Computed properties of RbClF (I4/mmm)

This crystal was built from CsClF (I4/mmm) by replacing Cs by Rb.

How was it computed?
The geometry is from r2SCAN (our DFT code, 500 eV cutoff) under symmetry constraints. Single-point runs followed with the hybrid HSE06 (our DFT code) and PBEsol+SOC (VASP). Values from PBEsol (our DFT code) follow a separate relaxation.

Computing times, on virtual CPUs of a shared AMD EPYC server
Method | k-points | One run
r2SCAN (our DFT code) | 6×6×6 | 26 s on 1 CPU
PBEsol (our DFT code) | 6×6×6 | 16 s on 1 CPU
PBEsol+SOC (VASP) | 6×6×6 | not given
TPSS (VASP) | 6×6×6 | not given
DD-r2SCANH (VASP) | 4×4×4 | not given
HSE06 (our DFT code) | 4×4×4 | 42 s on 1 CPU
HSE06+BSE (VASP) | 6×6×6 | not given
One run is the wall time to compute the 6-atom cell from scratch, at fixed geometry with those k-points, plus any analysis of its bands, orbitals and charges, which differs between methods. One run of DD-r2SCANH (VASP) leaves out the run for its permittivity. The time of a method with +BSE in its name includes its semilocal bands and screening, but not the run whose gap it borrows.

Where are the atoms?
The crystal is tetragonal (I4/mmm). Its primitive cell in POSCAR format:
RbClF
1.0
0 -3.981 0
-3.981 0 0
1.9905 -1.9905 -9.36
F Cl Rb
2 2 2
Direct
0.3155 0.6845 0.3689
0.6845 0.3155 0.6311
0.4441 0.5559 0.1118
0.5559 0.4441 0.8882
0.1681 0.8319 0.6638
0.8319 0.1681 0.3362

Rb has 5 F at 2.76 to 2.83 Å.

What is known of its stability?
At 0 K, r2SCAN finds no imaginary vibration at the zone centre.

What does the calculation predict?
Band gap (eV): r2SCAN gives 3.36, HSE06 gives 4.57, PBEsol gives 2.98, PBEsol+SOC gives 2.93
Formation energy (eV/atom): r2SCAN gives −2.004, PBEsol gives −1.870
Volume per atom (Å³): r2SCAN gives 24.72, PBEsol gives 24.28
Mean static permittivity: r2SCAN gives 7.7, PBEsol gives 8.5
Bulk modulus (GPa): PBEsol gives 22
Harmonic-mean electron mass (m_e): r2SCAN gives 1.782, PBEsol gives 1.459

In r2SCAN the gap is indirect; the valence edge is mainly Cl p; the conduction edge is mainly Cl p. The hybrid DD-r2SCANH in the program VASP disagrees on the band gap, giving 6.91 eV. TPSS in the program VASP disagrees on the volume per atom, giving 26.52 Å³. Excitons were added by the Bethe-Salpeter equation (HSE06+BSE, in VASP), on r2SCAN bands moved rigidly to the gap of HSE06. In tests, such excitons' binding energies lay 10 to 90% above those of published calculations. The ions are held still. In a polar crystal their screening weakens the real binding, at times severalfold if it is well under 1 eV. HSE06's gap is often 1 to 3 eV too narrow in a wide-gap crystal, and about 1 eV in a thin film, which puts the excitons too low by as much, and an index up to 15% too high. In HSE06+BSE, the lowest direct exciton's binding energy is 3.41 eV and the lowest bright exciton's energy is 3.68 eV. The binding energy counts from the smallest direct gap, and that exciton is dark or weak.